Relaxed structures: Co3NiSiGe

One point defect at a time was put into Co3NiSiGe: Si vacancy; Ni-on-Co antisite (next to 5 Co, 3 Ge, 3 Ni and 2 Si). The perfect cell has 24 atoms. Its lattice was held, and the atoms relaxed.

Co3NiSiGe (Pmn21), spin-polarized, relaxed in r2SCAN:
{"group": "Pmn2_1", "cell": {"a": 3.758, "b": 4.952, "c": 7.09}, "sites": [["Co", "2a", 0, 0.2953, 0.7219], ["Co", "2a", 0, 0.4252, 0.0598], ["Co", "2a", 0, 0.7848, 0.7819], ["Ge", "2a", 0, 0.95, 0.1076], ["Ni", "2a", 0, 0.9184, 0.4377], ["Si", "2a", 0, 0.4564, 0.3912]]}

Co3NiSiGe (Pmn21), spin-polarized, relaxed in r2SCAN+rVV10:
{"group": "Pmn2_1", "cell": {"a": 3.749, "b": 4.93, "c": 7.074}, "sites": [["Co", "2a", 0, 0.2953, 0.7223], ["Co", "2a", 0, 0.4254, 0.06], ["Co", "2a", 0, 0.7854, 0.7814], ["Ge", "2a", 0, 0.9492, 0.1073], ["Ni", "2a", 0, 0.9188, 0.4374], ["Si", "2a", 0, 0.4552, 0.3915]]}

A neutral Si vacancy in Co3NiSiGe (Pmn21), 24-atom cell, spin-polarized, relaxed in r2SCAN:
23
Lattice="-3.7576 4.952 0 -3.7576 -4.952 0 3.7576 0 7.09" pbc="T T T"
Co -3.632 -2.769 0.49
Co -3.884 2.183 0.49
Ge -3.627 -0.217 0.651
Ge -0.131 -0.217 0.651
Co -1.879 3.418 1.505
Co -1.879 -1.536 1.724
Co -1.879 0.981 1.917
Co -5.636 0.944 2.025
Si -3.768 -2.814 2.826
Si -3.747 2.138 2.826
Ni -3.815 -0.471 3.09
Ni 0.058 -0.471 3.09
Co -1.879 2.838 3.943
Co -1.879 -2.315 4.051
Ge -1.879 0.04 4.268
Ge 1.879 0.182 4.545
Co -3.679 1.328 5.143
Co -0.079 1.328 5.143
Co -0.076 -1.228 5.536
Co 0.076 3.724 5.536
Si -1.879 2.572 6.215
Ni -1.879 -2.777 6.433
Ni -1.879 0.325 6.672

A neutral Si vacancy in Co3NiSiGe (Pmn21), 24-atom cell, spin-polarized, relaxed in PBEsol:
23
Lattice="-3.6955 4.9414 0 -3.6955 -4.9414 0 3.6955 0 7.0917" pbc="T T T"
Co -3.607 -2.835 0.505
Co -3.784 2.107 0.505
Ge -3.545 -0.248 0.646
Ge -0.15 -0.248 0.646
Co -1.848 3.405 1.514
Co -1.848 -1.545 1.679
Co -5.543 0.96 2.025
Co -1.848 0.962 1.979
Si -3.7 -2.801 2.803
Si -3.691 2.141 2.803
Ni -3.756 -0.474 3.079
Ni 0.06 -0.474 3.079
Co -1.848 -2.3 4.048
Co -1.848 2.815 3.959
Ge -1.848 0.041 4.296
Ge 1.848 0.156 4.6
Co -3.634 1.369 5.11
Co -0.062 1.369 5.11
Co -0.015 -1.195 5.548
Co 0.015 3.747 5.548
Si -1.848 2.566 6.273
Ni -1.848 -2.62 6.372
Ni -1.848 0.274 6.659

A neutral Si vacancy in Co3NiSiGe (Pmn21), 24-atom cell, spin-polarized, relaxed in r2SCAN+rVV10:
23
Lattice="-3.7487 4.9297 0 -3.7487 -4.9297 0 3.7487 0 7.0744" pbc="T T T"
Co -3.625 -2.752 0.493
Co -3.873 2.177 0.493
Ge -3.615 -0.214 0.644
Ge -0.134 -0.214 0.644
Co -1.874 3.405 1.501
Co -1.874 -1.531 1.719
Co -1.874 0.974 1.905
Co -5.623 0.936 2.02
Si -3.757 -2.809 2.822
Si -3.74 2.12 2.822
Ni -3.805 -0.47 3.081
Ni 0.057 -0.47 3.081
Co -1.874 2.816 3.934
Co -1.874 -2.302 4.044
Ge -1.874 0.051 4.254
Ge 1.874 0.177 4.537
Co -3.674 1.321 5.137
Co -0.075 1.321 5.137
Co -0.078 -1.219 5.522
Co 0.078 3.711 5.522
Si -1.874 2.568 6.205
Ni -1.874 -2.76 6.419
Ni -1.874 0.32 6.655

A neutral Ni-on-Co antisite (next to 5 Co, 3 Ge, 3 Ni and 2 Si) in Co3NiSiGe (Pmn21), 24-atom cell, spin-polarized, relaxed in r2SCAN:
24
Lattice="-3.7576 4.952 0 -3.7576 -4.952 0 3.7576 0 7.09" pbc="T T T"
Co -3.751 -2.848 0.435
Co -3.764 2.104 0.435
Ge -3.758 -0.258 0.755
Ge 0 -0.258 0.755
Co -1.879 -1.458 1.556
Co -1.879 3.473 1.563
Ni -5.636 1.051 2.022
Co -1.879 1.061 2.002
Si -3.769 -2.679 2.78
Si -3.747 2.273 2.78
Ni -3.772 -0.383 3.096
Ni 0.015 -0.383 3.096
Co -1.879 -2.095 3.954
Co -1.879 2.851 3.975
Ge 1.879 0.239 4.332
Ge -1.879 0.253 4.306
Co -0.003 -3.488 5.111
Co 0.003 1.464 5.111
Co -3.754 -1.066 5.543
Co -0.004 -1.066 5.543
Si -1.879 -2.269 6.314
Si -1.879 2.684 6.315
Ni -1.879 0.393 6.644
Ni 1.879 0.406 6.658

A neutral Ni-on-Co antisite (next to 5 Co, 3 Ge, 3 Ni and 2 Si) in Co3NiSiGe (Pmn21), 24-atom cell, spin-polarized, relaxed in PBEsol:
24
Lattice="-3.6955 4.9414 0 -3.6955 -4.9414 0 3.6955 0 7.0917" pbc="T T T"
Co -3.703 -2.83 0.445
Co -3.688 2.111 0.445
Ge -3.691 -0.241 0.759
Ge -0.005 -0.241 0.759
Co -1.848 3.463 1.543
Co -1.848 -1.474 1.557
Ni -5.543 1.038 2.024
Co -1.848 1.045 2.029
Si -3.707 -2.691 2.77
Si -3.684 2.251 2.77
Ni -3.699 -0.422 3.088
Ni 0.004 -0.422 3.088
Co -1.848 -2.116 3.984
Co -1.848 2.838 3.994
Ge -1.848 0.228 4.312
Ge 1.848 0.228 4.328
Co 0.001 -3.468 5.082
Co -0.001 1.473 5.082
Co 0.007 -1.048 5.574
Co -0.007 3.893 5.574
Si -1.848 -2.23 6.309
Si -1.848 2.693 6.316
Ni -1.848 0.42 6.629
Ni 1.848 0.444 6.638

A neutral Ni-on-Co antisite (next to 5 Co, 3 Ge, 3 Ni and 2 Si) in Co3NiSiGe (Pmn21), 24-atom cell, spin-polarized, relaxed in r2SCAN+rVV10:
24
Lattice="-3.7487 4.9297 0 -3.7487 -4.9297 0 3.7487 0 7.0744" pbc="T T T"
Co -3.743 -2.836 0.436
Co -3.754 2.094 0.436
Ge -3.749 -0.261 0.752
Ge 0 -0.261 0.752
Co -1.874 -1.453 1.556
Co -1.874 3.457 1.562
Ni -5.623 1.042 2.012
Co -1.874 1.052 1.995
Si -3.759 -2.673 2.775
Si -3.738 2.256 2.775
Ni -3.762 -0.381 3.088
Ni 0.014 -0.381 3.088
Co -1.874 -2.086 3.948
Co -1.874 2.839 3.967
Ge 1.874 0.243 4.32
Ge -1.874 0.255 4.295
Co -0.003 -3.471 5.102
Co 0.003 1.459 5.102
Co -3.746 -1.057 5.528
Co -0.003 -1.057 5.528
Si -1.874 -2.252 6.303
Si -1.874 2.678 6.303
Ni -1.874 0.39 6.628
Ni 1.874 0.404 6.641
